Relaxed structures: Cs4Mg2Cd2Sb3As

In Cs4Mg2Cd2Sb3As at 1.5 GPa, every As atom was replaced by P or Bi. Each began in the structure of Cs4Mg2Cd2Sb3As, and the atoms and the lattice relaxed at 1.5 GPa within its symmetry.

Cs4Mg2Cd2Sb3As (Fmm2), at 1.5 GPa, relaxed in HSE06 (VASP):
{"group": "Fmm2", "cell": {"a": 9.557, "b": 9.586, "c": 17.484}, "sites": [["As", "4a", 0, 0, 0.1609], ["Cd", "8c", 0, 0.245, 0.2482], ["Cs", "4a", 0, 0, 0.4297], ["Cs", "4a", 0, 0, 0.9309], ["Cs", "8b", 0.25, 0.25, 0.0728], ["Mg", "8d", 0.2407, 0, 0.2473], ["Sb", "4a", 0, 0, 0.6558], ["Sb", "8b", 0.25, 0.25, 0.343]]}

Cs4Mg2Cd2Sb3P (Fmm2), at 1.5 GPa, relaxed in HSE06 (VASP):
{"group": "Fmm2", "cell": {"a": 9.513, "b": 9.544, "c": 17.44}, "sites": [["Cd", "8c", 0, 0.2425, 0.2473], ["Cs", "4a", 0, 0, 0.4298], ["Cs", "4a", 0, 0, 0.9314], ["Cs", "8b", 0.25, 0.25, 0.0729], ["Mg", "8d", 0.2371, 0, 0.2463], ["P", "4a", 0, 0, 0.1647], ["Sb", "4a", 0, 0, 0.6556], ["Sb", "8b", 0.25, 0.25, 0.3427]]}

Cs4Mg2Cd2Sb3P (Fmm2), at 1.5 GPa, relaxed in PBEsol (VASP):
{"group": "Fmm2", "cell": {"a": 9.39, "b": 9.415, "c": 17.17}, "sites": [["Cd", "8c", 0, 0.242, 0.2472], ["Cs", "4a", 0, 0, 0.4306], ["Cs", "4a", 0, 0, 0.933], ["Cs", "8b", 0.25, 0.25, 0.0722], ["Mg", "8d", 0.2372, 0, 0.2461], ["P", "4a", 0, 0, 0.1616], ["Sb", "4a", 0, 0, 0.6541], ["Sb", "8b", 0.25, 0.25, 0.3448]]}

Cs4Mg2Cd2Sb3P (Fmm2), at 1.5 GPa, relaxed in r2SCAN (VASP):
{"group": "Fmm2", "cell": {"a": 9.506, "b": 9.548, "c": 17.446}, "sites": [["Cd", "8c", 0, 0.2425, 0.2472], ["Cs", "4a", 0, 0, 0.4312], ["Cs", "4a", 0, 0, 0.9336], ["Cs", "8b", 0.25, 0.25, 0.0716], ["Mg", "8d", 0.2368, 0, 0.2461], ["P", "4a", 0, 0, 0.1645], ["Sb", "4a", 0, 0, 0.6559], ["Sb", "8b", 0.25, 0.25, 0.3424]]}

Cs4Mg2Cd2BiSb3 (Fmm2), at 1.5 GPa, relaxed in HSE06 (VASP):
{"group": "Fmm2", "cell": {"a": 9.735, "b": 9.741, "c": 17.68}, "sites": [["Bi", "4a", 0, 0, 0.154], ["Cd", "8c", 0, 0.2481, 0.7508], ["Cs", "4a", 0, 0, 0.4281], ["Cs", "4a", 0, 0, 0.9271], ["Cs", "8b", 0.25, 0.25, 0.0714], ["Mg", "8d", 0.2484, 0, 0.7508], ["Sb", "4a", 0, 0, 0.6571], ["Sb", "8b", 0.25, 0.25, 0.3438]]}

Cs4Mg2Cd2BiSb3 (Fmm2), at 1.5 GPa, relaxed in PBEsol (VASP):
{"group": "Fmm2", "cell": {"a": 9.608, "b": 9.619, "c": 17.421}, "sites": [["Bi", "4a", 0, 0, 0.1522], ["Cd", "8c", 0, 0.2478, 0.7509], ["Cs", "4a", 0, 0, 0.4287], ["Cs", "4a", 0, 0, 0.9277], ["Cs", "8b", 0.25, 0.25, 0.0708], ["Mg", "8d", 0.2485, 0, 0.7508], ["Sb", "4a", 0, 0, 0.655], ["Sb", "8b", 0.25, 0.25, 0.3458]]}

Cs4Mg2Cd2BiSb3 (Fmm2), at 1.5 GPa, relaxed in r2SCAN (VASP):
{"group": "Fmm2", "cell": {"a": 9.735, "b": 9.743, "c": 17.697}, "sites": [["Bi", "4a", 0, 0, 0.1544], ["Cd", "8c", 0, 0.248, 0.7509], ["Cs", "4a", 0, 0, 0.4296], ["Cs", "4a", 0, 0, 0.9285], ["Cs", "8b", 0.25, 0.25, 0.07], ["Mg", "8d", 0.2486, 0, 0.7507], ["Sb", "4a", 0, 0, 0.6573], ["Sb", "8b", 0.25, 0.25, 0.3435]]}
